Relaxed structures: WMoSe3Te

In WMoSe3Te, every W atom was replaced by Ti, Nb or Ta. Each began in the structure of WMoSe3Te, and the atoms and the lattice relaxed within its symmetry.

NbMoSe3Te (P3m1), relaxed in PBE+D3(BJ) (GPAW):
{"group": "P3m1", "cell": {"a": 3.403, "c": 12.739}, "sites": [["Mo", "1a", 0, 0, 0.7398], ["Nb", "1b", "1/3", "2/3", 0.2531], ["Se", "1a", 0, 0, 0.1211], ["Se", "1a", 0, 0, 0.3855], ["Se", "1b", "1/3", "2/3", 0.6141], ["Te", "1b", "1/3", "2/3", 0.8865]]}

TiMoSe3Te (P3m1), held on the lattice of WMoSe3Te, relaxed in PBE+D3(BJ) (GPAW):
{"group": "P3m1", "cell": {"a": 3.327, "c": 12.998}, "sites": [["Mo", "1a", 0, 0, 0.7391], ["Se", "1a", 0, 0, 0.1269], ["Se", "1a", 0, 0, 0.3809], ["Se", "1b", "1/3", "2/3", 0.6134], ["Te", "1b", "1/3", "2/3", 0.8856], ["Ti", "1b", "1/3", "2/3", 0.2541]]}
